Computed properties of Sc8As3Se4 (C2/m)

The starting structure is a calculated one from the Alexandria database (agm005699586).

We optimised the atoms and lattice with plane-wave r2SCAN in our DFT code, keeping the symmetry. For comparison we relaxed it with PBEsol (our DFT code), the machine-learned potential PET-OMat-S and the hybrid HSE06 (our DFT code).

Computing times, on virtual CPUs of a shared AMD EPYC server
Method | k-points | One run
r2SCAN (our DFT code) | 5×5×6 | 2.9 min on 2 CPUs
r2SCAN (VASP) | 5×5×6 | not given
PBEsol (our DFT code) | 5×5×6 | 2 min on 1 CPU
MVS (VASP) | 5×5×6 | not given
r2SCAN+D3(BJ)-ATM (our DFT code) | 5×5×6 | 72 s on 2 CPUs
HSE06 (our DFT code) | 5×5×6 | 1.9 min on 12 CPUs
HSE12s (our DFT code) | 5×5×6 | 1.8 min on 12 CPUs
PET-OMat-S | n/a | under 1 s on 1 CPU
One run is the wall time to compute the 15-atom cell from scratch, at fixed geometry with those k-points, plus any analysis of its bands, orbitals and charges, which differs between methods.

HSE06 tends to make a metal's bands too wide and its moments too large, so a GGA is often nearer to measurement. The density of states is a broadened average over interpolated bands, and can be 20% or more from the value at the Fermi level itself. The k-mesh alone can make changes of about 3% in the density of states, so its trend here is hardly resolved.

Formation energy (eV/atom): r2SCAN gives −1.633, PBEsol gives −1.479, PET-OMat-S gives −1.407, HSE06 gives −1.594
Bulk modulus (GPa): PBEsol gives 85, PET-OMat-S gives 76
Density of states within 0.4 eV of E_F (states/eV per atom): r2SCAN gives 0.47, PBEsol gives 0.46, HSE06 gives 0.36
Shear modulus (GPa): PBEsol gives 53, PET-OMat-S gives 44

LDA in the program GPAW has no result, as it didn't converge within the allowed steps.

At 0 K, PBEsol finds no imaginary vibration at the zone centre.

data_Sc8As3Se4
_symmetry_space_group_name_H-M 'C2/m'
_symmetry_Int_Tables_number 12
_cell_length_a 10.818
_cell_length_b 10.831
_cell_length_c 7.644
_cell_angle_alpha 90
_cell_angle_beta 134.83
_cell_angle_gamma 90
loop_
_atom_site_label
_atom_site_fract_x
_atom_site_fract_y
_atom_site_fract_z
Sc1 0 0.2448 0
Sc2 0 0.249 0.5
Sc3 0.2439 0 0.494
Sc4 0.2464 0 0.0005
As1 0 0 0
As2 0.25 0.25 0.5
Se1 0 0.5 0
Se2 0 0.5 0.5
Se3 0.25 0.25 0